Hexagonal Zr2PbO3 from first principles

Zr2PbO3 was modelled from Ti2GeO3 (P-6m2; itself made from TiO by substitution) by replacing Ti by Zr, then replacing Ge by Pb.

How was it computed?
The geometry is from PBEsol (VASP, 520 eV cutoff) under symmetry constraints. Values from the machine-learned potential MACE-MPA-0 follow a separate relaxation.

Computing times, on virtual CPUs of a shared server
Method | k-points | One run
PBEsol (VASP) | 13×13×4 | 2 min on 1 CPU
MACE-MPA-0 | n/a | under 1 s on 1 CPU
One run is the wall time to compute the 6-atom cell from scratch, at fixed geometry with those k-points, plus any analysis of its bands, orbitals and charges, which differs between methods.

A machine-learned potential finds that this structure, once disturbed, distorts and gains at least 48 meV per atom. The density of states is a broadened average over interpolated bands, and can be 20% or more from the value at the Fermi level itself.

Where are the atoms?
The crystal is hexagonal (P-6m2). Its primitive cell in extended XYZ format, in Å:
6
Lattice="3.1374 0 0 -1.5687 2.7171 0 0 0 10.0993" pbc="T T T"
O 0 0 2.386
O 0 0 5.05
O 0 0 7.713
Zr 1.569 0.906 3.556
Zr 1.569 0.906 6.543
Pb 1.569 0.906 0

What does the calculation predict?
Property | Method and value
Formation energy (eV/atom) | PBEsol gives −2.227, MACE-MPA-0 gives −2.172
Volume per atom (Å³) | PBEsol gives 14.35, MACE-MPA-0 gives 17.19
Density of states at E_F (states/eV per atom) | PBEsol gives 0.55

It has no band gap in PBEsol, and the states at the Fermi level are mainly Zr d.

What is known of its stability?
At 0 K, MACE-MPA-0 finds it unstable, with imaginary vibration at the zone centre (down to 86i cm⁻¹).